Relaxed structures: CaSn2Se3

In CaSn2Se3, every Se atom was replaced by S or Te. Each began in the structure of CaSn2Se3, and the atoms and the lattice relaxed within its symmetry.

CaSn2Se3 (P-3m1), relaxed in r2SCAN+SOC (our DFT code):
{"group": "P-3m1", "cell": {"a": 4.25, "c": 10.477}, "sites": [["Ca", "1a", 0, 0, 0], ["Se", "1b", 0, 0, 0.5], ["Se", "2d", "1/3", "2/3", 0.8388], ["Sn", "2d", "1/3", "2/3", 0.3331]]}

CaSn2Se3 (P-3m1), relaxed in MS0 (VASP):
{"group": "P-3m1", "cell": {"a": 4.265, "c": 10.439}, "sites": [["Ca", "1a", 0, 0, 0], ["Se", "1b", 0, 0, 0.5], ["Se", "2d", "1/3", "2/3", 0.8367], ["Sn", "2d", "1/3", "2/3", 0.3352]]}

CaSn2S3 (P-3m1), relaxed in MS0 (VASP):
{"group": "P-3m1", "cell": {"a": 4.105, "c": 10.115}, "sites": [["Ca", "1a", 0, 0, 0], ["S", "1b", 0, 0, 0.5], ["S", "2d", "1/3", "2/3", 0.8399], ["Sn", "2d", "1/3", "2/3", 0.3329]]}

CaSn2Te3 (P-3m1), relaxed in r2SCAN+SOC (our DFT code):
{"group": "P-3m1", "cell": {"a": 4.519, "c": 11.131}, "sites": [["Ca", "1a", 0, 0, 0], ["Sn", "2d", "1/3", "2/3", 0.3352], ["Te", "1b", 0, 0, 0.5], ["Te", "2d", "1/3", "2/3", 0.8338]]}

CaSn2Te3 (P-3m1), relaxed in MS0 (VASP):
{"group": "P-3m1", "cell": {"a": 4.509, "c": 11.075}, "sites": [["Ca", "1a", 0, 0, 0], ["Sn", "2d", "1/3", "2/3", 0.3371], ["Te", "1b", 0, 0, 0.5], ["Te", "2d", "1/3", "2/3", 0.8305]]}

CaSn2S3 (P-3m1), held on the lattice of CaSn2Se3, relaxed in HSE06 (our DFT code):
{"group": "P-3m1", "cell": {"a": 4.251, "c": 10.474}, "sites": [["Ca", "1a", 0, 0, 0], ["S", "1b", 0, 0, 0.5], ["S", "2d", "1/3", "2/3", 0.8396], ["Sn", "2d", "1/3", "2/3", 0.3324]]}

CaSn2S3 (P-3m1), held on the lattice of CaSn2Se3, relaxed in PBEsol (our DFT code):
{"group": "P-3m1", "cell": {"a": 4.202, "c": 10.367}, "sites": [["Ca", "1a", 0, 0, 0], ["S", "1b", 0, 0, 0.5], ["S", "2d", "1/3", "2/3", 0.8399], ["Sn", "2d", "1/3", "2/3", 0.3325]]}

CaSn2S3 (P-3m1), held on the lattice of CaSn2Se3, relaxed in r2SCAN (our DFT code):
{"group": "P-3m1", "cell": {"a": 4.25, "c": 10.477}, "sites": [["Ca", "1a", 0, 0, 0], ["S", "1b", 0, 0, 0.5], ["S", "2d", "1/3", "2/3", 0.8403], ["Sn", "2d", "1/3", "2/3", 0.3324]]}

CaSn2S3 (P-3m1), held on the lattice of CaSn2Se3, relaxed in LDA (VASP):
{"group": "P-3m1", "cell": {"a": 4.161, "c": 10.282}, "sites": [["Ca", "1a", 0, 0, 0], ["S", "1b", 0, 0, 0.5], ["S", "2d", "1/3", "2/3", 0.8408], ["Sn", "2d", "1/3", "2/3", 0.3321]]}

CaSn2S3 (P-3m1), held on the lattice of CaSn2Se3, relaxed in r2SCAN+SOC (our DFT code):
{"group": "P-3m1", "cell": {"a": 4.25, "c": 10.477}, "sites": [["Ca", "1a", 0, 0, 0], ["S", "1b", 0, 0, 0.5], ["S", "2d", "1/3", "2/3", 0.8404], ["Sn", "2d", "1/3", "2/3", 0.3324]]}

CaSn2S3 (P-3m1), held on the lattice of CaSn2Se3, relaxed in MS0 (VASP):
{"group": "P-3m1", "cell": {"a": 4.264, "c": 10.446}, "sites": [["Ca", "1a", 0, 0, 0], ["S", "1b", 0, 0, 0.5], ["S", "2d", "1/3", "2/3", 0.8402], ["Sn", "2d", "1/3", "2/3", 0.3321]]}
